Relaxed structures: LiAl

The outermost plane of Li on both faces of a (110) film of LiAl was replaced by Zn, Ag or Cd. The film has 20 atoms in its cell. They relaxed, at the in-plane lattice that an earlier step gave it.

A (110) film of LiAl, about 11 Å thick, relaxed in PBE (Quantum ESPRESSO):
20
Lattice="4.5014 0 0 0 6.366 0 0 0 21.9828" pbc="T T F"
Li 0 1.691 6.326
Li 2.251 6.267 6.326
Al 2.251 3.267 6.517
Al 0 4.69 6.517
Al 2.251 1.594 8.678
Al 0 6.363 8.678
Li 0 3.167 8.783
Li 2.251 4.791 8.783
Li 2.251 0.04 10.991
Li 0 1.552 10.991
Al 2.251 3.153 10.991
Al 0 4.804 10.991
Li 0 3.167 13.199
Li 2.251 4.791 13.199
Al 2.251 1.594 13.304
Al 0 6.363 13.304
Al 2.251 3.267 15.466
Al 0 4.69 15.466
Li 0 1.691 15.657
Li 2.251 6.267 15.657

A (110) film of LiAl, about 11 Å thick, with Zn for the outermost Li, relaxed in PBE (Quantum ESPRESSO) (doubtful):
20
Lattice="4.5014 0 0 0 6.366 0 0 0 22.3666" pbc="T T F"
Zn 2.251 0.086 6.358
Zn 0 1.506 6.358
Al 2.251 3.069 6.596
Al 0 4.888 6.596
Li 0 3.145 8.807
Li 2.251 4.813 8.807
Al 0 0.026 8.968
Al 2.251 1.565 8.968
Li 0 1.636 11.183
Al 2.251 3.212 11.183
Al 0 4.745 11.183
Li 2.251 6.322 11.183
Al 0 0.026 13.398
Al 2.251 1.565 13.398
Li 0 3.145 13.56
Li 2.251 4.813 13.56
Al 2.251 3.069 15.77
Al 0 4.888 15.77
Zn 2.251 0.086 16.009
Zn 0 1.506 16.009

A (110) film of LiAl, about 11 Å thick, with Ag for the outermost Li, relaxed in PBE (Quantum ESPRESSO):
20
Lattice="4.5014 0 0 0 6.366 0 0 0 22.3666" pbc="T T F"
Ag 0 1.745 6.549
Ag 2.251 6.213 6.549
Al 2.251 3.177 6.568
Al 0 4.781 6.568
Al 2.251 1.595 8.872
Li 0 3.192 8.913
Li 2.251 4.766 8.913
Al 0 6.362 8.872
Li 2.251 0.036 11.183
Li 0 1.555 11.183
Al 2.251 3.17 11.183
Al 0 4.788 11.183
Al 2.251 1.595 13.494
Li 0 3.192 13.454
Li 2.251 4.766 13.454
Al 0 6.362 13.494
Ag 0 1.745 15.818
Al 2.251 3.177 15.799
Al 0 4.781 15.799
Ag 2.251 6.213 15.818

A (110) film of LiAl, about 11 Å thick, with Cd for the outermost Li, relaxed in PBE (Quantum ESPRESSO):
20
Lattice="4.5014 0 0 0 6.366 0 0 0 22.3666" pbc="T T F"
Cd 0 1.701 5.919
Cd 2.251 6.256 5.919
Al 2.251 3.168 6.666
Al 0 4.789 6.666
Li 0 3.126 8.866
Li 2.251 4.831 8.866
Al 0 0.031 8.956
Al 2.251 1.561 8.956
Li 0 1.616 11.183
Al 2.251 3.195 11.183
Al 0 4.763 11.183
Li 2.251 6.342 11.183
Al 0 0.031 13.411
Al 2.251 1.561 13.411
Li 0 3.126 13.501
Li 2.251 4.831 13.501
Al 2.251 3.168 15.7
Al 0 4.789 15.7
Cd 0 1.701 16.447
Cd 2.251 6.256 16.447
